Ti2WAl5 (P4/mmm)

Ti2WAl5 was built from Ti2TaAl5 (P4/mmm; itself made from Ti3Al5 by substitution) by replacing Ta by W.

How was it computed?
The DFT code relaxed the cell in PBEsol, with the DFT code's soft PAW datasets, plane waves to 420 eV, Gaussian smearing of 0.1 eV. A copy was also relaxed with the machine-learned potential PET-OMAD-S.

Computing times, on virtual CPUs of a shared Intel Xeon (Granite Rapids) server
Method | k-points | One run
PBEsol | 10×10×5 | 46 s on 1 CPU
r2SCAN | 10×10×5 | 3.1 min on 1 CPU
PET-OMAD-S | n/a | under 1 s on 1 CPU
One run is the wall time to compute the 8-atom cell from scratch, at fixed geometry with those k-points, plus any analysis of its bands, orbitals and charges, which differs between methods.

PBEsol: This metal's phonons change too much with the k-mesh or smearing to give. The resistivity is only the part that phonons cause in a perfect, ordered crystal, by the Boltzmann equation with harmonic phonons and no thermal expansion. In tests, half of 39 compounds measured 1.2 to 2 times PBEsol's, in part from their defects. A third measured more, carbides often several times as much, and a few somewhat less. Spin-orbit coupling is left out, and can matter with W: in tests with Ta, W, Re, Ir and Pt, leaving it out put the resistivity 4 to 36% low. The mean over directions is the inverse of the mean conductivity, and is near a polycrystal's value.

Where are the atoms?
The crystal is tetragonal (P4/mmm). Its primitive cell in extended XYZ format, in Å:
8
Lattice="3.8748 0 0 0 3.8748 0 0 0 8.1825" pbc="T T T"
Al 0 1.937 2.082
Al 0 1.937 6.101
Al 1.937 0 2.082
Al 1.937 0 6.101
Al 0 0 0
Ti 0 0 4.091
Ti 1.937 1.937 0
W 1.937 1.937 4.091

What does the calculation predict?
Property | Method and value
Formation energy (eV/atom) | PBEsol gives −0.284, PET-OMAD-S gives −0.261
Volume per atom (Å³) | PBEsol gives 15.36, PET-OMAD-S gives 15.38
Resistivity from phonons at 300 K (mean over directions), in μΩ cm | PBEsol gives 33.2
Bulk modulus (GPa) | PBEsol gives 131, PET-OMAD-S gives 124

It has no band gap in PBEsol. The force field EAM disagrees on the volume per atom, giving 16.99 Å³.

What is known of its stability?
At 0 K, PBEsol finds no imaginary vibration in a supercell of 144 atoms.